Crystal record: Ba2Y2AgAuSe2Te4 (Amm2)

This crystal was derived from SrYAuSeTe2 (Cmcm) by replacing 50% of the Au by Ag in an ordered pattern, then replacing Sr by Ba.

Method
The DFT code relaxed the cell in r2SCAN, with the DFT code's soft PAW datasets, plane waves to 500 eV, Gaussian smearing of 0.02 eV. That geometry also served for the hybrid HSE06. A copy was also relaxed with PBEsol.

Computing times, on virtual CPUs of a shared AMD EPYC server
Method | k-points | One run
r2SCAN | 6×6×3 | 3.3 min on 1 CPU
PBEsol | 6×6×3 | 85 s on 1 CPU
r2SCAN+D3(BJ)-ATM | 6×6×3 | 90 s on 1 CPU
HSE06 | 4×4×2 | 2.7 min on 2 CPUs
DD-r2SCANH+SOC | 4×4×2 | 4.1 min on 16 CPUs
One run is the wall time to compute the 12-atom cell from scratch, at fixed geometry with those k-points, plus any analysis of its bands, orbitals and charges, which differs between methods. One run of DD-r2SCANH+SOC leaves out the run for its permittivity. Semilocal runs correct the energies, forces and stresses of HSE06 for a coarse k-mesh, and a single run's time leaves them out.

Spin-orbit coupling is left out of the properties listed below, though the crystal holds Te. The HSE06 k-mesh is coarse, which can put its gap about 0.05 eV off.

Structure
The crystal is orthorhombic (Amm2). Its primitive cell in POSCAR format:
Ba2Y2AgAuSe2Te4
1.0
2.227 -7.4506 0
2.227 7.4506 0
0 0 11.0125
Se Ba Y Te Ag Au
2 2 2 4 1 1
Direct
0.0723 0.9277 0.25
0.9271 0.0729 0.75
0.7373 0.2627 0.25
0.2619 0.7381 0.75
0.9995 0.0005 0.9968
0.9995 0.0005 0.5032
0.641 0.359 0.5518
0.3585 0.6415 0.4489
0.3585 0.6415 0.0511
0.641 0.359 0.9482
0.4731 0.5269 0.25
0.5304 0.4696 0.75

Ba has 2 Se at 3.32 and 6 Te at 3.60 to 3.62 Å.

Properties
Property | r2SCAN | HSE06 | PBEsol
Band gap (eV) | 1.14 | 1.49 | 0.62
Formation energy (eV/atom) | −1.582 | n/a | −1.368
Volume per atom (Å³) | 30.45 | n/a | 28.80
Bulk modulus (GPa) | n/a | n/a | 46
Harmonic-mean electron mass (m_e) | 0.565 | 0.513 | 0.601
Harmonic-mean hole mass (m_e) | 0.34 | 0.32 | 0.27

In r2SCAN the gap is indirect; the valence edge is mainly Te p and Se p; the conduction edge is mainly Y d.

Stability
At 0 K, r2SCAN finds a vibration that is very soft or unstable.